Crystal record: Zr4WC4 (I4/m)

This crystal was built from Zr4NbC4 (I4/m) by replacing Nb by W.

r2SCAN: meta-GGA DFT (our DFT code), gave the structure
HSE06: hybrid DFT (our DFT code), relaxed for itself
PBEsol: plane-wave DFT (our DFT code), relaxed for itself
PET-OMat-S: machine-learned potential, relaxed for itself

Computing times, on virtual CPUs of a shared Intel Xeon server
Method | k-points | One run
r2SCAN (our DFT code) | 7×7×7 | 73 s on 1 CPU
PBEsol (our DFT code) | 7×7×7 | 51 s on 1 CPU
MS1 (VASP) | 7×7×7 | not given
r2SCAN (our DFT code, second run) | 7×7×7 | 70 s on 1 CPU
HSE06 (our DFT code) | 7×7×7 | 49 s on 6 CPUs
HSE12s (our DFT code) | 7×7×7 | 95 s on 6 CPUs
PET-OMat-S | n/a | under 1 s on 1 CPU
One run is the wall time to compute the 9-atom cell from scratch, at fixed geometry with those k-points, plus any analysis of its bands, orbitals and charges, which differs between methods.

The formation energy's elemental references include diamond-cubic C. HSE06 tends to make a metal's bands too wide and its moments too large, so a GGA is often nearer to measurement. The density of states is a broadened average over interpolated bands, and can be 20% or more from the value at the Fermi level itself.

Property | r2SCAN | HSE06 | PBEsol | PET-OMat-S
Formation energy (eV/atom) | −0.816 | −0.778 | −0.734 | −0.721
Volume per atom (Å³) | 13.67 | 13.49 | 13.33 | 13.64
Bulk modulus (GPa) | 211 | 219 | 218 | 192
Density of states at E_F (states/eV per atom) | 0.39 | 0.33 | 0.40 | n/a
Shear modulus (GPa) | 145 | 153 | 147 | 134
Debye temperature from elasticity (K) | 584 | 599 | 587 | 562
Highest phonon at Γ (cm⁻¹) | n/a | 692 | 671 | 662

It has no band gap in r2SCAN, and the states at the Fermi level are mainly Zr d and W d. It has none in HSE06 or HSE12s either.

At 0 K, PBEsol finds no imaginary vibration at the zone centre.

The crystal is tetragonal (I4/m). Its primitive cell in POSCAR format:
Zr4WC4
1.0
-3.5964 3.5964 2.3784
3.5964 -3.5964 2.3784
3.5964 3.5964 -2.3784
C Zr W
4 4 1
Direct
0.092 0.7115 0.8036
0.908 0.2885 0.1964
0.2885 0.092 0.3805
0.7115 0.908 0.6195
0.1951 0.3943 0.5894
0.8049 0.6057 0.4106
0.6057 0.1951 0.8009
0.3943 0.8049 0.1991
0 0 0